Relaxed structures: TiVGeSi3

A uniaxial stress strained TiVGeSi3 along [001]. Positive strain is tensile. Indices refer to the conventional cell of the ordered crystal (C2). The atoms and the rest of the lattice relaxed, so that the only stress is the imposed one.

TiVGeSi3 (C2), -1.6% uniaxial strain along [001], relaxed in PBE (Quantum ESPRESSO):
{"group": "C2", "cell": {"a": 4.753, "b": 8.258, "c": 4.802, "beta": 118.44}, "sites": [["Ge", "2b", 0, 0.5873, 0.5], ["Si", "2a", 0, 0.162, 0], ["Si", "2a", 0, 0.8383, 0], ["Si", "2b", 0, 0.9143, 0.5], ["Ti", "2a", 0, 0.4956, 0], ["V", "2b", 0, 0.2525, 0.5]]}

TiVGeSi3 (C2), -0.8% uniaxial strain along [001], relaxed in PBE (Quantum ESPRESSO):
{"group": "C2", "cell": {"a": 4.755, "b": 8.247, "c": 4.841, "beta": 118.76}, "sites": [["Ge", "2b", 0, 0.5862, 0.5], ["Si", "2a", 0, 0.1628, 0], ["Si", "2a", 0, 0.8393, 0], ["Si", "2b", 0, 0.9132, 0.5], ["Ti", "2a", 0, 0.4971, 0], ["V", "2b", 0, 0.2515, 0.5]]}

TiVGeSi3 (C2), +0.8% uniaxial strain along [001], relaxed in PBE (Quantum ESPRESSO):
{"group": "C2", "cell": {"a": 4.761, "b": 8.229, "c": 4.888, "beta": 118.72}, "sites": [["Ge", "2b", 0, 0.9158, 0.5], ["Si", "2a", 0, 0.159, 0], ["Si", "2a", 0, 0.8357, 0], ["Si", "2b", 0, 0.5887, 0.5], ["Ti", "2a", 0, 0.5004, 0], ["V", "2b", 0, 0.2504, 0.5]]}

TiVGeSi3 (C2), +1.6% uniaxial strain along [001], relaxed in PBE (Quantum ESPRESSO):
{"group": "C2", "cell": {"a": 4.764, "b": 8.221, "c": 4.89, "beta": 118.21}, "sites": [["Ge", "2b", 0, 0.9166, 0.5], ["Si", "2a", 0, 0.1583, 0], ["Si", "2a", 0, 0.8351, 0], ["Si", "2b", 0, 0.5894, 0.5], ["Ti", "2a", 0, 0.4993, 0], ["V", "2b", 0, 0.2513, 0.5]]}

TiVGeSi3 (C2), +1.6% uniaxial strain along [001], other dimensions held, relaxed in PBE (Quantum ESPRESSO):
{"group": "C2", "cell": {"a": 4.776, "b": 8.238, "c": 4.91, "beta": 118.44}, "sites": [["Ge", "2b", 0, 0.9161, 0.5], ["Si", "2a", 0, 0.1585, 0], ["Si", "2a", 0, 0.8357, 0], ["Si", "2b", 0, 0.589, 0.5], ["Ti", "2a", 0, 0.4999, 0], ["V", "2b", 0, 0.2508, 0.5]]}
